Sm2NiRuO6 (P21/c)

The starting structure is Materials Project mp-1208962.

Method
VASP relaxed the atoms and the lattice in PBE+U, with PBE PAW potentials (O, Ni_pv, Ru_pv, Sm_3), a 520 eV cutoff, Gaussian smearing of 0.05 eV, U = 6.2 eV on Ni d and 5×4×3 k-points along the computed cell's own vectors. r2SCAN was run once at that geometry, with no U, from the same starting spins. The spins are collinear and spin–orbit coupling is left out, so no moment has an orbital part. An atom's moment is the part within a sphere round it, so the atoms' moments needn't add up to the cell's. In a test, such moments on V to Ni lay typically 0.2 to 0.4 μB from measured ordered moments. In a test, a search of spin orders like the one below ended with antiparallel spins for three in four known antiferromagnets, and with parallel ones for seven in eight ferromagnets.

Computing times, on virtual CPUs of a shared server
Method | k-points | Work | Runs | Total CPU time
PBE+U (VASP) | 5×4×3 | 1 cell of 20 atoms, relaxed | 8 | 5.5 h
r2SCAN (VASP) | 5×4×3 | 1 cell of 20 atoms, fixed geometry | 1 | 84 min
A total includes any relaxation, mostly from another method's geometry, and further runs for band edges, spin states, other properties or references, whose cells and meshes can differ.

The 4f electrons of Sm are frozen in the core, as in Sm³⁺, so no computed moment includes theirs. By Hund's rules the free ion has 0.71 μB, from spin and orbit together, and a crystal's field can lower that. In a metal, r2SCAN tends to overstate moments. The PBE+U formation energy is against the pure elements, each relaxed by the same method but with no U on Ni. It includes the fitted corrections of Wang et al. (2021) that the Materials Project uses: −0.687 eV for each O and −2.541 eV for each Ni. In a test on known compounds, such values lay typically 0.05 eV per atom from measured enthalpies, and over 0.18 in one case of ten. It doesn't show whether the crystal is stable against other compounds.

Structure
The crystal is monoclinic, P21/c (No. 14), with a = 5.377 Å, b = 5.814 Å, c = 9.337 Å, β = 124.7°. These and the sites are of the conventional cell, and the computed one has 20 atoms.

Element | Site | Position | Spin moment in PBE+U, without the 4f electrons of Sm (μB) | Spin moment in r2SCAN, without the 4f electrons of Sm (μB)
O | 4e | 0.3545, 0.0341, 0.2445 | −0.07 | −0.05
O | 4e | 0.1283, 0.2001, 0.4438 | −0.02 | 0.01
O | 4e | 0.7447, 0.1930, 0.0524 | −0.04 | −0.01
Ni | 2d | 1/2, 0, 1/2 | 1.75 | 1.59
Ru | 2a | 0, 0, 0 | −1.34 | −1.40
Sm | 4e | 0.2256, 0.4246, 0.2504 | −0.01 | −0.01

Results
Property | Method and value
Net spin moment of the 20-atom cell, without the 4f electrons of Sm | PBE+U gives 0.00 μB, r2SCAN gives 0.00 μB
Formation energy | PBE+U gives −2.639 eV/atom
Volume | PBE+U gives 12.00 Å³ per atom

In PBE+U the state given has antiparallel spins that cancel, and no gap or one of under 0.1 eV. Its spins started with sizes of 3 μB on Ni and 2 μB on Ru. The crystal was first relaxed from a start with parallel spins, and two other patterns of signs were then tried at that geometry. The lower lay 25 meV per atom of Ni or Ru below the first state, so it was relaxed in its turn and is the one given. The first had parallel spins, with a net moment of 8.00 μB for this cell. An order that wasn't tried may lie lower. The relaxation kept the symmetry of the atoms and their starting spins. Any distortions of under 0.02 Å were then averaged out.